Relaxed structures: KYC4

In KYC4, one Y atom in 6 was replaced by Ca or Hf. All runs used one cell of 36 atoms, in which the atoms and the lattice relaxed.

KYC4 (C2/m), relaxed in PBE (VASP):
{"group": "C2/m", "cell": {"a": 8.329, "b": 3.862, "c": 7.622, "beta": 114.89}, "sites": [["C", "4i", 0.168, 0.5, 0.2149], ["C", "4i", 0.2025, 0, 0.8302], ["K", "2d", 0, 0.5, 0.5], ["Y", "2a", 0, 0, 0]]}

Ca substituting for Y in KYC4 (C2/m), 1 in 6, relaxed in PBE (VASP):
{"group": "C2/m", "cell": {"a": 14.051, "b": 11.703, "c": 8.281, "beta": 97.75}, "sites": [["C", "4i", 0.0859, 0.5, 0.7859], ["C", "4i", 0.0949, 0, 0.291], ["C", "4i", 0.1061, 0, 0.445], ["C", "4i", 0.1062, 0.5, 0.939], ["C", "8j", 0.0863, 0.3347, 0.2876], ["C", "8j", 0.0871, 0.1684, 0.7845], ["C", "8j", 0.1064, 0.3335, 0.4409], ["C", "8j", 0.1107, 0.1786, 0.9362], ["Ca", "2a", 0, 0, 0], ["K", "4i", 0.2488, 0, 0.7545], ["K", "8j", 0.2497, 0.1669, 0.2469], ["Y", "2d", 0, 0.5, 0.5], ["Y", "4g", 0, 0.3333, 0], ["Y", "4h", 0, 0.1656, 0.5]]}

Hf substituting for Y in KYC4 (C2/m), 1 in 6, relaxed in PBE (VASP):
{"group": "C2/m", "cell": {"a": 13.972, "b": 11.408, "c": 8.139, "beta": 96.76}, "sites": [["C", "4i", 0.0733, 0, 0.2744], ["C", "4i", 0.0827, 0.5, 0.7912], ["C", "4i", 0.1097, 0, 0.4246], ["C", "4i", 0.1114, 0.5, 0.9445], ["C", "8j", 0.0827, 0.1608, 0.7916], ["C", "8j", 0.0836, 0.3299, 0.2892], ["C", "8j", 0.1037, 0.1507, 0.9469], ["C", "8j", 0.1126, 0.3329, 0.4422], ["Hf", "2a", 0, 0, 0], ["K", "4i", 0.2499, 0, 0.7419], ["K", "8j", 0.2494, 0.1645, 0.2497], ["Y", "2d", 0, 0.5, 0.5], ["Y", "4g", 0, 0.3314, 0], ["Y", "4h", 0, 0.1665, 0.5]]}
